Sn3TiSSe7 (Cm)

Sn3TiSSe7 was built from Sn3PtSSe7 (Cm; itself made from SnSe2 by substitution) by replacing Pt by Ti.

How was it computed?
The geometry is from r2SCAN+rVV10 (our DFT code, 500 eV cutoff) under symmetry constraints. Single-point runs followed with G0W0@r2SCAN (VASP). Values from rVV10 (our DFT code) follow a separate relaxation.

Computing times, on virtual CPUs of a shared AMD EPYC server
Method | k-points | One run
r2SCAN+rVV10 (our DFT code) | 6×4×6 | 1.9 min on 2 CPUs
rVV10 (our DFT code) | 6×4×6 | 2.2 min on 1 CPU
mBEEF (VASP) | 6×4×6 | not given
r2SCAN+SOC (our DFT code) | 6×4×6 | 4.8 min on 6 CPUs
r2SCANh (VASP) | 4×2×4 | not given
HSE06 (our DFT code) | 4×2×4 | 2.1 min on 2 CPUs
G0W0@r2SCAN (VASP) | 4×2×4 | not given
One run is the wall time to compute the 12-atom cell from scratch, at fixed geometry with those k-points, plus any analysis of its bands, orbitals and charges, which differs between methods.

The G0W0@r2SCAN gap is rough, as its basis and k-mesh aren't fully converged. The formation energy's elemental references include the S8 molecule.

Where are the atoms?
{"space_group": "Cm (No. 8)", "abc_angstrom": [25.315, 3.744, 6.573], "angles": [90, 103.97, 90], "sites": [["S", "2a", 0.4432, 0, 0.0951], ["Se", "2a", 0.3157, 0, 0.6404], ["Se", "2a", 0.9368, 0, 0.6095], ["Se", "2a", 0.816, 0, 0.1389], ["Se", "2a", 0.5589, 0, 0.9182], ["Se", "2a", 0.1858, 0, 0.8533], ["Se", "2a", 0.06, 0, 0.3754], ["Se", "2a", 0.6863, 0, 0.3531], ["Sn", "2a", 0.5043, 0, 0.5233], ["Sn", "2a", 0.2513, 0, 0.2461], ["Sn", "2a", 0.7506, 0, 0.7468], ["Ti", "2a", 0.9912, 0, 0]]}

What does the calculation predict?
Method | Band gap (eV) | Formation energy (eV/atom) | Volume per atom (Å³) | Bulk modulus (GPa)
r2SCAN+rVV10 | 0.10 | −0.646 | 25.19 | 31
G0W0@r2SCAN | 0.55 | n/a | n/a | n/a
rVV10 | 0.00 | −0.497 | 26.03 | 29

What is known of its stability?
At 0 K, rVV10 finds no imaginary vibration at the zone centre.